Au2ZnIn3 (Pn-3m)

Au2ZnIn3 was modelled from AuAl2 (Fm-3m) by replacing 25% of the Al by Zn in an ordered pattern, then replacing Al by In.

How was it computed?
r2SCAN: meta-GGA DFT (our DFT code), gave the structure
HSE06: hybrid DFT (our DFT code), relaxed for itself
PBEsol: plane-wave DFT (our DFT code), relaxed for itself
MACE-MPA-0: machine-learned potential, relaxed for itself

Computing times, on virtual CPUs of a shared AMD EPYC server
Method | k-points | One run
r2SCAN (our DFT code) | 5×5×5 | 41 s on 1 CPU
PBEsol (our DFT code) | 5×5×5 | 26 s on 1 CPU
rSCAN (VASP) | 5×5×5 | not given
HSE06 (our DFT code) | 5×5×5 | 57 s on 8 CPUs
HSE12s (our DFT code) | 5×5×5 | 53 s on 8 CPUs
MACE-MPA-0 | n/a | under 1 s on 1 CPU
One run is the wall time to compute the 12-atom cell from scratch, at fixed geometry with those k-points, plus any analysis of its bands, orbitals and charges, which differs between methods.

r2SCAN: This metal's shear constants change too much with the k-mesh or smearing to give. HSE06 tends to make a metal's bands too wide and its moments too large, so a GGA is often nearer to measurement. The density of states is a broadened average over interpolated bands, and can be 20% or more from the value at the Fermi level itself.

Where are the atoms?
{"space_group": "Pn-3m (No. 224, origin choice 1)", "abc_angstrom": [6.438, 6.438, 6.438], "angles": [90, 90, 90], "sites": [["Zn", "2a", 0, 0, 0], ["In", "6d", 0, 0, 0.5], ["Au", "4c", 0.25, 0.25, 0.75]]}

What does the calculation predict?
Property | r2SCAN | HSE06 | PBEsol | MACE-MPA-0
Formation energy (eV/atom) | −0.251 | −0.226 | −0.193 | −0.202
Volume per atom (Å³) | 22.24 | 22.46 | 21.88 | 23.57
Bulk modulus (GPa) | 80 | 75 | 81 | 56
Density of states within 0.4 eV of E_F (states/eV per atom) | 0.33 | 0.31 | 0.35 | n/a
Highest phonon at Γ (cm⁻¹) | n/a | 165 | 170 | 146

It has no band gap in r2SCAN. It has none in HSE06 or HSE12s either.

What is known of its stability?
At 0 K, PBEsol finds no imaginary vibration at the zone centre.